Rb6CoGe2O8 (P-1)

The starting structure is that of Cs6NiSi2O8 (P-1), with Ni replaced by Co, Cs replaced by Rb, and Si replaced by Ge.

Method
VASP relaxed the atoms and the lattice in PBE+U, with PBE PAW potentials (O, Co, Ge_d, Rb_sv), a 520 eV cutoff, Gaussian smearing of 0.05 eV, U = 3.32 eV on Co d and 4×4×3 k-points along the computed cell's own vectors. r2SCAN was run once at that geometry, with no U, from the same starting spins. The spins are collinear and spin–orbit coupling is left out, so no moment has an orbital part. An atom's moment is the part within a sphere round it, so the atoms' moments needn't add up to the cell's. In a test, such moments on V to Ni lay typically 0.2 to 0.4 μB from measured ordered moments.

Computing times, on virtual CPUs of a shared Intel Xeon server
Method | k-points | Work | Runs | Total CPU time
PBE+U (VASP) | 4×4×3 | 1 cell of 17 atoms, relaxed | 4 | 1.7 h
r2SCAN (VASP) | 4×4×3 | 1 cell of 17 atoms, fixed geometry | 1 | 60 min
A total includes any relaxation, mostly from another method's geometry, and further runs for band edges, spin states, other properties or references, whose cells and meshes can differ.

The PBE+U formation energy is against the pure elements, each relaxed by the same method but with no U on Co. It includes the fitted corrections of Wang et al. (2021) that the Materials Project uses: −0.687 eV for each O and −1.638 eV for each Co. In a test on known compounds, such values lay typically 0.05 eV per atom from measured enthalpies, and over 0.18 in one case of ten. It doesn't show whether the crystal is stable against other compounds.

Results
Net spin moment of the 17-atom cell: PBE+U gives 3.00 μB, r2SCAN gives 3.00 μB
Formation energy: PBE+U gives −1.912 eV/atom
Volume: PBE+U gives 21.19 Å³ per atom

In PBE+U the state given has parallel spins, and a gap at the computed k-points. Its spins started with sizes of 4 μB on Co. The crystal was relaxed from a start with parallel spins. No other order was tried, so the true one is left open. The relaxation kept the symmetry of the atoms and their starting spins. Any distortions of under 0.02 Å were then averaged out.

Structure
The crystal is triclinic (P-1). Its 17-atom cell in POSCAR format:
Rb6CoGe2O8
1.0
6.7098 0.0552 0.0665
2.4757 6.7193 0.2546
0.2774 0.5802 8.0366
O Co Ge Rb
8 1 2 6
Direct
0.9808 0.4672 0.2561
0.7519 0.759 0.5065
0.0192 0.5328 0.7439
0.4411 0.2774 0.157
0.8297 0.9686 0.7867
0.2481 0.241 0.4935
0.5589 0.7226 0.843
0.1703 0.0314 0.2133
0 0.5 0.5
0.7793 0.7568 0.7315
0.2207 0.2432 0.2685
0.1963 0.6979 0.0236
0.7227 0.1838 0.4429
0.8037 0.3021 0.9764
0.6478 0.8241 0.1679
0.3522 0.1759 0.8321
0.2773 0.8162 0.5571

Spin moments in μB, in the same order of atoms:
PBE+U: 0.07 0.07 0.07 0.00 0.00 0.07 0.00 0.00 2.66 0.00 0.00 0.00 0.00 0.00 0.00 0.00 0.00
r2SCAN: 0.09 0.09 0.09 0.00 0.00 0.09 0.00 0.00 2.62 0.00 0.00 0.00 0.00 0.00 0.00 0.00 0.00